Relaxed structures: CaY3

In CaY3, one Y atom in 27 (next to 12 Y) was replaced by Sr, Zr or Hf. All runs used one cell of 36 atoms, in which the atoms and the lattice relaxed.

CaY3 (P-6m2), relaxed in HSE06:
{"group": "P-6m2", "cell": {"a": 3.698, "c": 12.107}, "sites": [["Ca", "1a", 0, 0, 0], ["Y", "1b", 0, 0, 0.5], ["Y", "2i", "2/3", "1/3", 0.268]]}

Sr substituting for Y (next to 12 Y) in CaY3 (P-6m2), 1 in 27, relaxed in r2SCAN:
{"group": "P-6m2", "cell": {"a": 11.103, "c": 12.039}, "sites": [["Ca", "1a", 0, 0, 0], ["Ca", "1c", "1/3", "2/3", 0], ["Ca", "1e", "2/3", "1/3", 0], ["Ca", "6l", 0.3351, 0.001, 0], ["Sr", "1b", 0, 0, 0.5], ["Y", "1d", "1/3", "2/3", 0.5], ["Y", "1f", "2/3", "1/3", 0.5], ["Y", "6m", 0.0004, 0.3384, 0.5], ["Y", "6n", 0.1107, 0.5554, 0.2662], ["Y", "6n", 0.1137, 0.2275, 0.2547], ["Y", "6n", 0.4444, 0.2222, 0.2677]]}

Sr substituting for Y (next to 12 Y) in CaY3 (P-6m2), 1 in 27, relaxed in PBEsol:
{"group": "P-6m2", "cell": {"a": 10.872, "c": 11.695}, "sites": [["Ca", "1a", 0, 0, 0], ["Ca", "1c", "1/3", "2/3", 0], ["Ca", "1e", "2/3", "1/3", 0], ["Ca", "6l", 0.3346, 0.0007, 0], ["Sr", "1b", 0, 0, 0.5], ["Y", "1d", "1/3", "2/3", 0.5], ["Y", "1f", "2/3", "1/3", 0.5], ["Y", "6m", 0.0005, 0.3383, 0.5], ["Y", "6n", 0.111, 0.5555, 0.2635], ["Y", "6n", 0.1137, 0.2273, 0.2552], ["Y", "6n", 0.4444, 0.2222, 0.265]]}

Sr substituting for Y (next to 12 Y) in CaY3 (P-6m2), 1 in 27, relaxed in HSE06:
{"group": "P-6m2", "cell": {"a": 11.121, "c": 12.167}, "sites": [["Ca", "1a", 0, 0, 0], ["Ca", "1c", "1/3", "2/3", 0], ["Ca", "1e", "2/3", "1/3", 0], ["Ca", "6l", 0.3345, 0.0008, 0], ["Sr", "1b", 0, 0, 0.5], ["Y", "1d", "1/3", "2/3", 0.5], ["Y", "1f", "2/3", "1/3", 0.5], ["Y", "6m", 0.3387, 0.0004, 0.5], ["Y", "6n", 0.1103, 0.5551, 0.2686], ["Y", "6n", 0.1136, 0.2271, 0.2565], ["Y", "6n", 0.4445, 0.2222, 0.2698]]}

Zr substituting for Y (next to 12 Y) in CaY3 (P-6m2), 1 in 27, relaxed in r2SCAN:
{"group": "P-6m2", "cell": {"a": 11.024, "c": 11.978}, "sites": [["Ca", "1a", 0, 0, 0], ["Ca", "1c", "1/3", "2/3", 0], ["Ca", "1e", "2/3", "1/3", 0], ["Ca", "6l", 0.0003, 0.3337, 0], ["Y", "1d", "1/3", "2/3", 0.5], ["Y", "1f", "2/3", "1/3", 0.5], ["Y", "6m", 0.3283, 0.0005, 0.5], ["Y", "6n", 0.1088, 0.2176, 0.2712], ["Y", "6n", 0.1109, 0.5554, 0.267], ["Y", "6n", 0.4452, 0.2226, 0.2648], ["Zr", "1b", 0, 0, 0.5]]}

Zr substituting for Y (next to 12 Y) in CaY3 (P-6m2), 1 in 27, relaxed in PBEsol:
{"group": "P-6m2", "cell": {"a": 10.809, "c": 11.62}, "sites": [["Ca", "1a", 0, 0, 0], ["Ca", "1c", "1/3", "2/3", 0], ["Ca", "1e", "2/3", "1/3", 0], ["Ca", "6l", 0.0004, 0.3334, 0], ["Y", "1d", "1/3", "2/3", 0.5], ["Y", "1f", "2/3", "1/3", 0.5], ["Y", "6m", 0.3283, 0.0005, 0.5], ["Y", "6n", 0.1087, 0.2174, 0.2686], ["Y", "6n", 0.1107, 0.5554, 0.2646], ["Y", "6n", 0.4453, 0.2226, 0.2622], ["Zr", "1b", 0, 0, 0.5]]}

Zr substituting for Y (next to 12 Y) in CaY3 (P-6m2), 1 in 27, relaxed in HSE06:
{"group": "P-6m2", "cell": {"a": 11.057, "c": 12.046}, "sites": [["Ca", "1a", 0, 0, 0], ["Ca", "1c", "1/3", "2/3", 0], ["Ca", "1e", "2/3", "1/3", 0], ["Ca", "6l", 0.0002, 0.3338, 0], ["Y", "1d", "1/3", "2/3", 0.5], ["Y", "1f", "2/3", "1/3", 0.5], ["Y", "6m", 0.3281, 0.0004, 0.5], ["Y", "6n", 0.1089, 0.2177, 0.2725], ["Y", "6n", 0.1108, 0.5554, 0.2687], ["Y", "6n", 0.445, 0.2225, 0.267], ["Zr", "1b", 0, 0, 0.5]]}

Hf substituting for Y (next to 12 Y) in CaY3 (P-6m2), 1 in 27, relaxed in r2SCAN:
{"group": "P-6m2", "cell": {"a": 11.016, "c": 11.971}, "sites": [["Ca", "1a", 0, 0, 0], ["Ca", "1c", "1/3", "2/3", 0], ["Ca", "1e", "2/3", "1/3", 0], ["Ca", "6l", 0.0004, 0.3337, 0], ["Hf", "1b", 0, 0, 0.5], ["Y", "1d", "1/3", "2/3", 0.5], ["Y", "1f", "2/3", "1/3", 0.5], ["Y", "6m", 0.328, 0.001, 0.5], ["Y", "6n", 0.1083, 0.2165, 0.2725], ["Y", "6n", 0.111, 0.5555, 0.267], ["Y", "6n", 0.4452, 0.2226, 0.2644]]}

Hf substituting for Y (next to 12 Y) in CaY3 (P-6m2), 1 in 27, relaxed in PBEsol:
{"group": "P-6m2", "cell": {"a": 10.803, "c": 11.614}, "sites": [["Ca", "1a", 0, 0, 0], ["Ca", "1c", "1/3", "2/3", 0], ["Ca", "1e", "2/3", "1/3", 0], ["Ca", "6l", 0.0005, 0.3334, 0], ["Hf", "1b", 0, 0, 0.5], ["Y", "1d", "1/3", "2/3", 0.5], ["Y", "1f", "2/3", "1/3", 0.5], ["Y", "6m", 0.3282, 0.0011, 0.5], ["Y", "6n", 0.1082, 0.2165, 0.2698], ["Y", "6n", 0.1109, 0.5555, 0.2646], ["Y", "6n", 0.4452, 0.2226, 0.2619]]}

Hf substituting for Y (next to 12 Y) in CaY3 (P-6m2), 1 in 27, relaxed in HSE06:
{"group": "P-6m2", "cell": {"a": 11.051, "c": 12.041}, "sites": [["Ca", "1a", 0, 0, 0], ["Ca", "1c", "1/3", "2/3", 0], ["Ca", "1e", "2/3", "1/3", 0], ["Ca", "6l", 0.0002, 0.3339, 0], ["Hf", "1b", 0, 0, 0.5], ["Y", "1d", "1/3", "2/3", 0.5], ["Y", "1f", "2/3", "1/3", 0.5], ["Y", "6m", 0.3282, 0.0009, 0.5], ["Y", "6n", 0.1084, 0.2168, 0.2735], ["Y", "6n", 0.1108, 0.5554, 0.2686], ["Y", "6n", 0.445, 0.2225, 0.2668]]}
